Relaxed structures: NaScAs2O7

Biaxial strain was applied to NaScAs2O7 in the (001) plane. Positive strain is tensile. The atoms and the rest of the lattice relaxed, so that the only stress is the imposed one.

NaScAs2O7 (C2), relaxed in HSE06 (VASP):
{"group": "C2", "cell": {"a": 6.977, "b": 8.789, "c": 4.848, "beta": 102.13}, "sites": [["As", "4c", 0.2134, 0.7168, 0.4127], ["Na", "2a", 0, 0.002, 0], ["O", "2b", 0, 0.7908, 0.5], ["O", "4c", 0.123, 0.2072, 0.2825], ["O", "4c", 0.1672, 0.5487, 0.2537], ["O", "4c", 0.2396, 0.3525, 0.8063], ["Sc", "2a", 0, 0.3856, 0]]}

NaScAs2O7 (C2), relaxed in PBEsol (GPAW):
{"group": "C2", "cell": {"a": 6.98, "b": 8.782, "c": 4.842, "beta": 101.93}, "sites": [["As", "4c", 0.2156, 0.7165, 0.4138], ["Na", "2a", 0, 0, 0], ["O", "2b", 0, 0.7961, 0.5], ["O", "4c", 0.1193, 0.2058, 0.2777], ["O", "4c", 0.169, 0.546, 0.2526], ["O", "4c", 0.2377, 0.3551, 0.8071], ["Sc", "2a", 0, 0.386, 0]]}

NaScAs2O7 (C2), relaxed in BLYP (SIESTA):
{"group": "C2", "cell": {"a": 7.177, "b": 8.975, "c": 4.925, "beta": 102.18}, "sites": [["As", "4c", 0.2144, 0.7163, 0.413], ["Na", "2a", 0, 0.9982, 0], ["O", "2b", 0, 0.802, 0.5], ["O", "4c", 0.1205, 0.2055, 0.277], ["O", "4c", 0.1682, 0.5455, 0.2524], ["O", "4c", 0.2372, 0.3542, 0.8093], ["Sc", "2a", 0, 0.3856, 0]]}

NaScAs2O7 (C2), -1% biaxial strain in the (001) plane, relaxed in HSE06 (VASP):
{"group": "C2", "cell": {"a": 6.907, "b": 8.701, "c": 4.892, "beta": 101.95}, "sites": [["As", "4c", 0.2154, 0.7168, 0.4139], ["Na", "2a", 0, 0.0016, 0], ["O", "2b", 0, 0.7912, 0.5], ["O", "4c", 0.1219, 0.2062, 0.2827], ["O", "4c", 0.1697, 0.5478, 0.2533], ["O", "4c", 0.2385, 0.3541, 0.8035], ["Sc", "2a", 0, 0.3859, 0]]}

NaScAs2O7 (C2), -1% biaxial strain in the (001) plane, relaxed in PBEsol (GPAW):
{"group": "C2", "cell": {"a": 6.91, "b": 8.695, "c": 4.888, "beta": 101.74}, "sites": [["As", "4c", 0.2177, 0.7164, 0.4152], ["Na", "2a", 0, 0.9994, 0], ["O", "2b", 0, 0.7964, 0.5], ["O", "4c", 0.1184, 0.2047, 0.2777], ["O", "4c", 0.1719, 0.5452, 0.2519], ["O", "4c", 0.2364, 0.3569, 0.8034], ["Sc", "2a", 0, 0.3864, 0]]}

NaScAs2O7 (C2), -1% biaxial strain in the (001) plane, relaxed in r2SCAN (VASP):
{"group": "C2", "cell": {"a": 6.896, "b": 8.671, "c": 4.889, "beta": 101.8}, "sites": [["As", "4c", 0.2169, 0.7167, 0.4153], ["Na", "2a", 0, 0.0009, 0], ["O", "2b", 0, 0.7926, 0.5], ["O", "4c", 0.1209, 0.2043, 0.2799], ["O", "4c", 0.173, 0.547, 0.252], ["O", "4c", 0.2378, 0.3566, 0.8005], ["Sc", "2a", 0, 0.3861, 0]]}

NaScAs2O7 (C2), -1% biaxial strain in the (001) plane, relaxed in BLYP (SIESTA):
{"group": "C2", "cell": {"a": 7.105, "b": 8.885, "c": 4.969, "beta": 101.99}, "sites": [["As", "4c", 0.216, 0.7163, 0.4144], ["Na", "2a", 0, 0.9978, 0], ["O", "2b", 0, 0.8031, 0.5], ["O", "4c", 0.1202, 0.2044, 0.277], ["O", "4c", 0.1699, 0.5448, 0.2523], ["O", "4c", 0.2362, 0.3555, 0.8066], ["Sc", "2a", 0, 0.3859, 0]]}

NaScAs2O7 (C2), +1% biaxial strain in the (001) plane, relaxed in HSE06 (VASP):
{"group": "C2", "cell": {"a": 7.047, "b": 8.877, "c": 4.804, "beta": 102.29}, "sites": [["As", "4c", 0.2116, 0.7168, 0.4115], ["Na", "2a", 0, 0.0025, 0], ["O", "2b", 0, 0.7902, 0.5], ["O", "4c", 0.1239, 0.2081, 0.2822], ["O", "4c", 0.1649, 0.5495, 0.254], ["O", "4c", 0.2406, 0.351, 0.8089], ["Sc", "2a", 0, 0.3853, 0]]}

NaScAs2O7 (C2), +1% biaxial strain in the (001) plane, relaxed in PBEsol (GPAW):
{"group": "C2", "cell": {"a": 7.049, "b": 8.87, "c": 4.796, "beta": 102.1}, "sites": [["As", "4c", 0.2137, 0.7165, 0.4124], ["Na", "2a", 0, 0.0004, 0], ["O", "2b", 0, 0.7955, 0.5], ["O", "4c", 0.1201, 0.2067, 0.2776], ["O", "4c", 0.1665, 0.5468, 0.253], ["O", "4c", 0.2388, 0.3535, 0.8103], ["Sc", "2a", 0, 0.3857, 0]]}

NaScAs2O7 (C2), +1% biaxial strain in the (001) plane, relaxed in r2SCAN (VASP):
{"group": "C2", "cell": {"a": 7.035, "b": 8.846, "c": 4.798, "beta": 102.12}, "sites": [["As", "4c", 0.2129, 0.7168, 0.4129], ["Na", "2a", 0, 0.0011, 0], ["O", "2b", 0, 0.7921, 0.5], ["O", "4c", 0.1227, 0.2062, 0.2795], ["O", "4c", 0.1675, 0.5486, 0.2529], ["O", "4c", 0.2398, 0.3533, 0.8066], ["Sc", "2a", 0, 0.3855, 0]]}

NaScAs2O7 (C2), +1% biaxial strain in the (001) plane, relaxed in BLYP (SIESTA):
{"group": "C2", "cell": {"a": 7.249, "b": 9.065, "c": 4.881, "beta": 102.37}, "sites": [["As", "4c", 0.2128, 0.7163, 0.4115], ["Na", "2a", 0, 0.9987, 0], ["O", "2b", 0, 0.8012, 0.5], ["O", "4c", 0.121, 0.2065, 0.2771], ["O", "4c", 0.1662, 0.5462, 0.2528], ["O", "4c", 0.2383, 0.3529, 0.8122], ["Sc", "2a", 0, 0.3852, 0]]}

NaScAs2O7 (C2), +2% biaxial strain in the (001) plane, relaxed in HSE06 (VASP):
{"group": "C2", "cell": {"a": 7.116, "b": 8.965, "c": 4.76, "beta": 102.44}, "sites": [["As", "4c", 0.2099, 0.7167, 0.4103], ["Na", "2a", 0, 0.0028, 0], ["O", "2b", 0, 0.7893, 0.5], ["O", "4c", 0.1247, 0.209, 0.282], ["O", "4c", 0.163, 0.5503, 0.254], ["O", "4c", 0.2415, 0.3498, 0.8112], ["Sc", "2a", 0, 0.385, 0]]}

NaScAs2O7 (C2), +2% biaxial strain in the (001) plane, relaxed in PBEsol (GPAW):
{"group": "C2", "cell": {"a": 7.119, "b": 8.958, "c": 4.75, "beta": 102.26}, "sites": [["As", "4c", 0.2119, 0.7165, 0.411], ["Na", "2a", 0, 0.0009, 0], ["O", "2b", 0, 0.7946, 0.5], ["O", "4c", 0.1208, 0.2076, 0.2776], ["O", "4c", 0.1645, 0.5476, 0.253], ["O", "4c", 0.2398, 0.3523, 0.813], ["Sc", "2a", 0, 0.3854, 0]]}

NaScAs2O7 (C2), +2% biaxial strain in the (001) plane, relaxed in r2SCAN (VASP):
{"group": "C2", "cell": {"a": 7.105, "b": 8.933, "c": 4.753, "beta": 102.26}, "sites": [["As", "4c", 0.2112, 0.7168, 0.4117], ["Na", "2a", 0, 0.0012, 0], ["O", "2b", 0, 0.7914, 0.5], ["O", "4c", 0.1235, 0.2071, 0.2793], ["O", "4c", 0.1653, 0.5495, 0.253], ["O", "4c", 0.2408, 0.352, 0.8092], ["Sc", "2a", 0, 0.3853, 0]]}

NaScAs2O7 (C2), +2% biaxial strain in the (001) plane, relaxed in BLYP (SIESTA):
{"group": "C2", "cell": {"a": 7.321, "b": 9.154, "c": 4.836, "beta": 102.53}, "sites": [["As", "4c", 0.2114, 0.7162, 0.4102], ["Na", "2a", 0, 0.9991, 0], ["O", "2b", 0, 0.7999, 0.5], ["O", "4c", 0.1213, 0.2074, 0.2768], ["O", "4c", 0.1648, 0.5469, 0.2527], ["O", "4c", 0.2391, 0.3519, 0.8142], ["Sc", "2a", 0, 0.385, 0]]}

NaScAs2O7 (C2), +2% biaxial strain in the (001) plane, other dimensions held, relaxed in HSE06 (VASP):
{"group": "C2", "cell": {"a": 7.116, "b": 8.965, "c": 4.852, "beta": 102.36}, "sites": [["As", "4c", 0.21, 0.7167, 0.4109], ["Na", "2a", 0, 0.003, 0], ["O", "2b", 0, 0.7893, 0.5], ["O", "4c", 0.1263, 0.21, 0.2846], ["O", "4c", 0.1621, 0.5505, 0.2549], ["O", "4c", 0.2405, 0.3486, 0.8093], ["Sc", "2a", 0, 0.3847, 0]]}

NaScAs2O7 (C2), +2% biaxial strain in the (001) plane, other dimensions held, relaxed in PBEsol (GPAW):
{"group": "C2", "cell": {"a": 7.119, "b": 8.958, "c": 4.846, "beta": 102.16}, "sites": [["As", "4c", 0.212, 0.7165, 0.4116], ["Na", "2a", 0, 0.0013, 0], ["O", "2b", 0, 0.7947, 0.5], ["O", "4c", 0.1226, 0.2087, 0.2804], ["O", "4c", 0.1632, 0.5478, 0.254], ["O", "4c", 0.2388, 0.3509, 0.8113], ["Sc", "2a", 0, 0.385, 0]]}

NaScAs2O7 (C2), +2% biaxial strain in the (001) plane, other dimensions held, relaxed in r2SCAN (VASP):
{"group": "C2", "cell": {"a": 7.105, "b": 8.933, "c": 4.847, "beta": 102.18}, "sites": [["As", "4c", 0.2112, 0.7168, 0.4122], ["Na", "2a", 0, 0.0017, 0], ["O", "2b", 0, 0.7916, 0.5], ["O", "4c", 0.1251, 0.2081, 0.2822], ["O", "4c", 0.164, 0.5496, 0.2545], ["O", "4c", 0.24, 0.3507, 0.8077], ["Sc", "2a", 0, 0.385, 0]]}

NaScAs2O7 (C2), +2% biaxial strain in the (001) plane, other dimensions held, relaxed in BLYP (SIESTA):
{"group": "C2", "cell": {"a": 7.321, "b": 9.154, "c": 4.93, "beta": 102.41}, "sites": [["As", "4c", 0.2117, 0.7162, 0.4109], ["Na", "2a", 0, 0.9991, 0], ["O", "2b", 0, 0.8002, 0.5], ["O", "4c", 0.123, 0.2082, 0.2792], ["O", "4c", 0.1638, 0.5471, 0.2536], ["O", "4c", 0.2381, 0.3507, 0.8127], ["Sc", "2a", 0, 0.3849, 0]]}
